Computed properties of Na2MnF4 (I4/mmm)

This crystal was derived from K2MnF4 (I4/mmm) by replacing K by Na.

Structure relaxed by PBEsol in the program VASP. Also run on that structure: the hybrid HSE06 (VASP). Relaxed separately: the machine-learned potential PET-OMat-S.

Computing times, on virtual CPUs of a shared server
Method | k-points | One run
PBEsol (VASP) | 6×6×6 | 3.9 min on 16 CPUs
r2SCAN+rVV10 (VASP) | 6×6×6 | 20 min on 16 CPUs
HSE06 (VASP) | 3×3×3 | 10 min on 16 CPUs
PET-OMat-S | n/a | under 1 s on 1 CPU
One run is the wall time to compute the 14-atom cell from scratch, at fixed geometry with those k-points, plus any analysis of its bands, orbitals and charges, which differs between methods.

A machine-learned potential finds that this structure, once disturbed, distorts and gains at least 81 meV per atom. The formation energy's elemental references include antiferromagnetic fcc Mn. Bulk Na2MnF4 was computed with one antiparallel order, which can lower its symmetry. At its relaxed geometry under PBEsol, the parallel order ends about 75 meV per magnetic atom higher, and no other order was tried.

Property | Method and value
Band gap (eV) | PBEsol gives 1.14, HSE06 gives 3.81
Formation energy (eV/atom) | PBEsol gives −2.459
Volume per atom (Å³) | PBEsol gives 14.27, PET-OMat-S gives 15.08
Harmonic-mean electron mass (m_e) | PBEsol gives 0.559

In PBEsol the gap is indirect; the valence edge is mainly Mn d; the conduction edge is mainly Na s and F s. In GPAW, PBEsol gives a band gap of 0.97 eV.

At 0 K, PET-OMat-S finds it unstable, with imaginary vibration at the zone centre (down to 142i cm⁻¹).

The crystal is tetragonal (I4/mmm). Its 14-atom cell in POSCAR format:
Na2MnF4
1.0
5.8133 0 0
0 0 -5.8134
0 5.9113 2.9067
F Na Mn
8 4 2
Direct
0.5 0.6734 0.3467
0.5 0.3266 0.6533
0.75 0.75 0
0.75 0.25 0
0 0.1734 0.3467
0 0.8266 0.6533
0.25 0.25 0
0.25 0.75 0
0.5 0.856 0.7121
0.5 0.144 0.2879
0 0.356 0.7121
0 0.644 0.2879
0 0 0
0.5 0.5 0